LiPdCu6 (P4/nmm)

LiPdCu6 was modelled from PdCu3 (I4/mmm) by making a 2 + 2 superlattice of Pd and Li (001) planes.

Method
r2SCAN: meta-GGA DFT (our DFT code), gave the structure
HSE06: hybrid DFT (our DFT code), relaxed for itself
PBEsol: plane-wave DFT (our DFT code), relaxed for itself
HSE03+SOC: hybrid DFT (our DFT code), at the r2SCAN geometry

Computing times, on virtual CPUs of a shared Intel Xeon server
Method | k-points | One run
r2SCAN (our DFT code) | 9×9×2 | 2.6 min on 1 CPU
r2SCAN (GPAW) | 9×9×2 | not given
PBEsol (our DFT code) | 9×9×2 | 92 s on 1 CPU
v2-sregTM (VASP) | 9×9×2 | not given
r2SCAN+SOC (our DFT code) | 9×9×2 | 3.1 min on 4 CPUs
HSE03+SOC (our DFT code) | 9×9×2 | 13 min on 16 CPUs
HSE06 (our DFT code) | 9×9×2 | 2.3 min on 12 CPUs
One run is the wall time to compute the 16-atom cell from scratch, at fixed geometry with those k-points, plus any analysis of its bands, orbitals and charges, which differs between methods.

HSE06 tends to make a metal's bands too wide and its moments too large, so a GGA is often nearer to measurement. HSE03+SOC tends to make a metal's bands too wide and its moments too large, so a GGA is often nearer to measurement. HSE03 is the screened hybrid HSE with about the range that was first printed for it, which is shorter than HSE06's. The density of states is a broadened average over interpolated bands, and can be 20% or more from the value at the Fermi level itself.

Structure
The crystal is tetragonal (P4/nmm). Its primitive cell in extended XYZ format, in Å:
16
Lattice="3.6495 0 0 0 3.6495 0 0 0 14.4144" pbc="T T T"
Cu 1.825 1.825 0.039
Cu 1.825 1.825 7.167
Cu 0 0 3.565
Cu 0 0 10.851
Cu 1.825 0 1.802
Cu 1.825 0 9.009
Cu 0 1.825 5.314
Cu 0 1.825 12.704
Cu 0 1.825 1.802
Cu 0 1.825 9.009
Cu 1.825 0 5.314
Cu 1.825 0 12.704
Li 0 0 0.06
Li 1.825 1.825 3.543
Pd 0 0 7.156
Pd 1.825 1.825 10.862

Properties
Property | Method and value
Formation energy (eV/atom) | r2SCAN gives −0.050, HSE06 gives −0.094, PBEsol gives −0.050
Volume per atom (Å³) | r2SCAN gives 12.00, HSE06 gives 12.52, PBEsol gives 11.83
Bulk modulus (GPa) | PBEsol gives 138
Density of states within 0.4 eV of E_F (states/eV per atom) | r2SCAN gives 0.30, HSE06 gives 0.23, PBEsol gives 0.32, HSE03+SOC gives 0.24
Shear modulus (GPa) | PBEsol gives 52
Debye temperature from elasticity (K) | PBEsol gives 359

It has no band gap in r2SCAN. It has none in HSE03+SOC or HSE06 either.

Stability
At 0 K, PBEsol finds no imaginary vibration at the zone centre.